Relaxed structures: Mg2Cd3STe4

Films of Mg2Cd3STe4 with (100) faces were cut to different thicknesses. Each has the bulk's composition, and bare surfaces. Indices refer to the conventional cell of the ordered crystal (Imm2). The in-plane lattice was held at the bulk's, and all atoms relaxed.

Mg2Cd3STe4 (Imm2), relaxed in PBEsol (VASP):
{"group": "Imm2", "cell": {"a": 4.484, "b": 22.457, "c": 6.265}, "sites": [["Cd", "2b", 0, 0.5, 0.0382], ["Cd", "4d", 0, 0.2991, 0.9894], ["Mg", "4d", 0, 0.0876, 0.9871], ["S", "2a", 0, 0, 0.7539], ["Te", "4d", 0, 0.1939, 0.7544], ["Te", "4d", 0, 0.4046, 0.748]]}

The (100) surface of Mg2Cd3STe4 (Imm2), 4.5 Å film, relaxed in HSE06 (VASP):
20
Lattice="6.3248 0 0 0 22.5983 0 0 0 15.2391" pbc="T T F"
Te 1.797 2.333 5.945
Te 1.797 20.265 5.945
Te 1.846 6.975 6.272
Te 1.846 15.623 6.272
Cd 2.981 0 6.864
S 1.897 11.299 7.031
Cd 2.927 4.568 7.173
Cd 2.927 18.03 7.173
Mg 2.854 9.185 7.572
Mg 2.854 13.413 7.572
Mg 6.016 2.114 7.667
Mg 6.016 20.485 7.667
Cd 6.089 6.731 8.066
Cd 6.089 15.868 8.066
S 5.06 0 8.208
Cd 6.143 11.299 8.375
Te 5.008 4.324 8.967
Te 5.008 18.274 8.967
Te 4.959 8.966 9.294
Te 4.959 13.632 9.294

The (100) surface of Mg2Cd3STe4 (Imm2), 4.5 Å film, relaxed in PBEsol (VASP):
20
Lattice="6.2661 0 0 0 22.4559 0 0 0 15.2391" pbc="T T F"
Te 1.805 2.322 5.932
Te 1.805 20.134 5.932
Te 1.826 6.916 6.257
Te 1.826 15.54 6.257
Cd 2.954 0 6.879
S 1.871 11.228 7.004
Cd 2.896 4.539 7.196
Cd 2.896 17.917 7.196
Mg 5.945 2.112 7.638
Mg 2.812 9.116 7.601
Mg 2.812 13.339 7.601
Mg 5.945 20.344 7.638
Cd 6.029 6.689 8.043
Cd 6.029 15.767 8.043
S 5.004 0 8.236
Cd 6.087 11.228 8.36
Te 4.96 4.312 8.982
Te 4.96 18.143 8.982
Te 4.938 8.906 9.307
Te 4.938 13.55 9.307

The (100) surface of Mg2Cd3STe4 (Imm2), 4.5 Å film, relaxed in r2SCAN (VASP):
20
Lattice="6.3073 0 0 0 22.6066 0 0 0 15.2391" pbc="T T F"
Te 1.796 2.342 5.943
Te 1.796 20.264 5.943
Te 1.849 6.976 6.255
Te 1.849 15.631 6.255
Cd 2.958 0 6.871
S 1.896 11.303 7.036
Cd 2.92 4.576 7.19
Cd 2.92 18.031 7.19
Mg 2.837 9.185 7.578
Mg 2.837 13.421 7.578
Mg 5.991 2.118 7.661
Mg 5.991 20.489 7.661
Cd 6.073 6.728 8.049
Cd 6.073 15.879 8.049
S 5.049 0 8.203
Cd 6.112 11.303 8.368
Te 5.003 4.327 8.984
Te 5.003 18.279 8.984
Te 4.95 8.961 9.296
Te 4.95 13.646 9.296

The (100) surface of Mg2Cd3STe4 (Imm2), 6.7 Å film, relaxed in HSE06 (VASP):
30
Lattice="6.3248 0 0 0 22.5983 0 0 0 17.4778" pbc="T T F"
Te 1.563 6.917 6.204
Te 1.563 15.681 6.204
Te 1.599 2.191 6.323
Te 1.599 20.407 6.323
S 1.716 11.299 6.58
Cd 2.876 4.582 6.893
Mg 2.846 9.236 6.875
Mg 2.846 13.363 6.875
Cd 2.876 18.017 6.893
Cd 3.135 0 7.024
S 5.03 0 8.74
Mg 0.155 2.043 8.74
Te 4.979 4.451 8.739
Cd 0.284 6.808 8.738
Te 4.869 9.083 8.738
Cd 0.334 11.299 8.738
Te 4.869 13.515 8.738
Cd 0.284 15.79 8.738
Te 4.979 18.148 8.739
Mg 0.155 20.555 8.74
Cd 3.135 0 10.455
Cd 2.876 4.582 10.585
Mg 2.846 9.236 10.601
Mg 2.846 13.363 10.601
Cd 2.876 18.017 10.585
S 1.716 11.299 10.896
Te 1.599 2.191 11.156
Te 1.599 20.407 11.156
Te 1.563 6.918 11.274
Te 1.563 15.681 11.274

The (100) surface of Mg2Cd3STe4 (Imm2), 6.7 Å film, relaxed in PBEsol (VASP):
30
Lattice="6.2661 0 0 0 22.4559 0 0 0 17.4778" pbc="T T F"
Te 1.531 6.853 6.202
Te 1.531 15.603 6.202
Te 1.584 2.18 6.316
Te 1.584 20.276 6.316
S 1.676 11.228 6.566
Mg 2.816 9.169 6.899
Mg 2.816 13.287 6.899
Cd 2.835 4.55 6.951
Cd 2.835 17.906 6.951
Cd 3.076 0 7.074
S 4.983 0 8.739
Mg 0.167 2.031 8.739
Te 4.955 4.441 8.739
Cd 0.321 6.769 8.739
Te 4.86 9.025 8.738
Cd 0.364 11.228 8.738
Te 4.86 13.431 8.738
Cd 0.321 15.686 8.739
Te 4.955 18.015 8.739
Mg 0.167 20.425 8.739
Cd 3.077 0 10.404
Cd 2.834 4.55 10.527
Cd 2.834 17.906 10.527
Mg 2.816 9.169 10.578
Mg 2.816 13.287 10.578
S 1.676 11.228 10.91
Te 1.584 2.18 11.163
Te 1.584 20.276 11.163
Te 1.53 6.854 11.275
Te 1.53 15.602 11.275

The (100) surface of Mg2Cd3STe4 (Imm2), 6.7 Å film, relaxed in r2SCAN (VASP):
30
Lattice="6.3073 0 0 0 22.6066 0 0 0 17.4778" pbc="T T F"
Te 1.556 6.921 6.189
Te 1.556 15.686 6.189
Te 1.592 2.195 6.319
Te 1.592 20.412 6.319
S 1.714 11.303 6.575
Cd 2.856 4.587 6.915
Mg 2.839 9.239 6.87
Mg 2.839 13.368 6.87
Cd 2.856 18.019 6.915
Cd 3.114 0 7.044
S 5.028 0 8.74
Mg 0.152 2.046 8.739
Te 4.978 4.461 8.739
Cd 0.308 6.817 8.739
Te 4.858 9.084 8.738
Cd 0.337 11.303 8.739
Te 4.858 13.523 8.738
Cd 0.308 15.789 8.739
Te 4.978 18.146 8.739
Mg 0.152 20.561 8.739
Cd 3.114 0 10.435
Cd 2.856 4.587 10.563
Mg 2.839 9.239 10.606
Mg 2.839 13.368 10.606
Cd 2.856 18.019 10.563
S 1.714 11.303 10.902
Te 1.592 2.195 11.159
Te 1.592 20.412 11.159
Te 1.555 6.921 11.289
Te 1.555 15.685 11.289

The (100) surface of Mg2Cd3STe4 (Imm2), 9.0 Å film, relaxed in HSE06 (VASP):
40
Lattice="6.3248 0 0 0 22.5983 0 0 0 19.7165" pbc="T T F"
Te 1.597 2.201 6.142
Te 1.597 20.397 6.142
Te 1.598 6.964 6.159
Te 1.598 15.634 6.159
S 1.728 11.299 6.759
Cd 2.779 4.58 6.948
Cd 2.779 18.019 6.948
Cd 3.028 0 7.043
Mg 2.818 9.223 7.12
Mg 2.818 13.376 7.12
Mg 0.034 2.034 8.429
Mg 0.034 20.564 8.429
Cd 0.156 6.785 8.559
Cd 0.156 15.813 8.559
S 4.955 0 8.676
Te 4.903 4.428 8.749
Te 4.903 18.171 8.749
Cd 0.292 11.299 8.822
Te 4.842 9.088 8.969
Te 4.842 13.51 8.969
Te 1.679 2.211 10.748
Te 1.679 20.388 10.748
Cd 3.454 0 10.895
Te 1.741 6.872 10.968
S 1.792 11.299 11.04
Te 1.741 15.727 10.968
Cd 3.319 4.514 11.158
Cd 3.319 18.084 11.158
Mg 3.196 9.265 11.287
Mg 3.196 13.333 11.287
Mg 5.98 2.077 12.596
Mg 5.98 20.522 12.596
Cd 6.19 11.299 12.673
Cd 5.942 6.72 12.768
Cd 5.942 15.879 12.768
S 4.891 0 12.958
Te 4.76 4.335 13.557
Te 4.76 9.098 13.575
Te 4.76 13.501 13.575
Te 4.76 18.263 13.557

The (100) surface of Mg2Cd3STe4 (Imm2), 9.0 Å film, relaxed in PBEsol (VASP):
40
Lattice="6.2661 0 0 0 22.4559 0 0 0 19.7165" pbc="T T F"
Te 1.606 2.192 6.12
Te 1.606 20.264 6.12
Te 1.567 6.907 6.167
Te 1.567 15.549 6.167
S 1.681 11.228 6.776
Cd 2.734 4.552 7.004
Cd 2.734 17.904 7.004
Cd 2.98 0 7.083
Mg 2.765 9.155 7.197
Mg 2.765 13.301 7.197
Mg 0.044 2.025 8.402
Mg 0.044 20.431 8.402
Cd 0.171 6.739 8.566
Cd 0.171 15.717 8.566
S 4.91 0 8.679
Te 4.865 4.41 8.765
Te 4.865 18.045 8.765
Cd 0.296 11.228 8.852
Te 4.822 9.023 9.011
Te 4.822 13.433 9.011
Te 1.689 2.205 10.705
Te 1.689 20.251 10.705
Cd 3.429 0 10.864
Te 1.732 6.817 10.952
S 1.777 11.228 11.037
Te 1.732 15.638 10.952
Cd 3.305 4.489 11.151
Cd 3.305 17.967 11.151
Mg 3.177 9.203 11.314
Mg 3.177 13.253 11.314
Mg 5.899 2.073 12.519
Mg 5.899 20.383 12.519
Cd 6.113 11.228 12.633
Cd 5.867 6.676 12.713
Cd 5.867 15.78 12.713
S 4.814 0 12.94
Te 4.7 4.32 13.55
Te 4.7 18.136 13.55
Te 4.739 9.036 13.596
Te 4.739 13.42 13.596

The (100) surface of Mg2Cd3STe4 (Imm2), 9.0 Å film, relaxed in r2SCAN (VASP):
40
Lattice="6.3073 0 0 0 22.6066 0 0 0 19.7165" pbc="T T F"
Te 1.593 2.203 6.137
Te 1.588 6.968 6.143
Te 1.588 15.639 6.143
Te 1.593 20.404 6.137
S 1.722 11.303 6.755
Cd 2.753 4.585 6.967
Cd 2.753 18.021 6.967
Cd 3.011 0 7.063
Mg 2.804 9.225 7.119
Mg 2.804 13.381 7.119
Mg 0.036 2.036 8.43
Mg 0.036 20.571 8.43
Cd 0.171 6.789 8.557
Cd 0.171 15.817 8.557
S 4.951 0 8.682
Te 4.896 4.433 8.746
Te 4.896 18.174 8.746
Cd 0.294 11.303 8.827
Te 4.831 9.089 8.967
Te 4.831 13.517 8.967
Te 1.677 2.214 10.75
Te 1.677 20.393 10.75
Cd 3.447 0 10.889
Te 1.743 6.87 10.97
S 1.798 11.303 11.034
Te 1.743 15.736 10.97
Cd 3.325 4.514 11.159
Cd 3.325 18.093 11.159
Mg 3.189 9.267 11.286
Mg 3.189 13.339 11.286
Mg 5.958 2.078 12.598
Mg 5.958 20.529 12.598
Cd 5.907 6.718 12.749
Cd 6.164 11.303 12.654
Cd 5.907 15.889 12.749
S 4.876 0 12.962
Te 4.742 4.336 13.574
Te 4.747 9.101 13.579
Te 4.747 13.506 13.579
Te 4.742 18.271 13.574
